Fe2CoPt2Ni3 (Pmmm)

The starting structure is that of Ni3Fe (Pm-3m), with 1/6 of the Ni replaced by Co and 1/3 of the Ni replaced by Pt in one ordered arrangement.

The geometry is from PBEsol (VASP, 450 eV cutoff) under symmetry constraints. Single-point runs followed with r2SCAN (VASP) and all-electron LDA (FLEUR). Values from the machine-learned potential MACE-MPA-0 follow a separate relaxation.

Computing times, on virtual CPUs of a shared Intel Xeon server
Method | k-points | One run
PBEsol (VASP) | 11×11×5 | not given
LDA (FLEUR) | 11×11×5 | 7.7 min on 8 CPUs
r2SCAN (VASP) | 11×11×5 | not given
MACE-MPA-0 | n/a | under 1 s on 1 CPU
One run is the wall time to compute the 8-atom cell from scratch, at fixed geometry with those k-points, plus any analysis of its bands, orbitals and charges, which differs between methods.

The density of states is a broadened average over interpolated bands, and can be 20% or more from the value at the Fermi level itself. The spins were started parallel, and another order may lie lower. The k-mesh alone can make changes of about 3% in the density of states, so its trend here is hardly resolved.

data_Fe2CoPt2Ni3
_symmetry_space_group_name_H-M 'Pmmm'
_symmetry_Int_Tables_number 47
_cell_length_a 3.602
_cell_length_b 3.665
_cell_length_c 7.232
_cell_angle_alpha 90
_cell_angle_beta 90
_cell_angle_gamma 90
loop_
_atom_site_label
_atom_site_fract_x
_atom_site_fract_y
_atom_site_fract_z
Fe1 0 0 0.2519
Co1 0.5 0 0.5
Ni1 0.5 0 0
Ni2 0.5 0.5 0.2503
Pt1 0 0.5 0
Pt2 0 0.5 0.5

Property | Method and value
Formation energy (eV/atom) | PBEsol gives −0.147, MACE-MPA-0 gives −0.155
Spin moment per atom (μB) | PBEsol gives 1.29, r2SCAN gives 1.40, LDA gives 1.26
Volume per atom (Å³) | PBEsol gives 11.93, MACE-MPA-0 gives 12.58
Bulk modulus (GPa) | MACE-MPA-0 gives 208
Density of states at E_F (states/eV per atom) | PBEsol gives 0.68, r2SCAN gives 0.42, LDA gives 0.79

It has no band gap in PBEsol.

At 0 K, MACE-MPA-0 finds no imaginary vibration in a supercell of 32 atoms.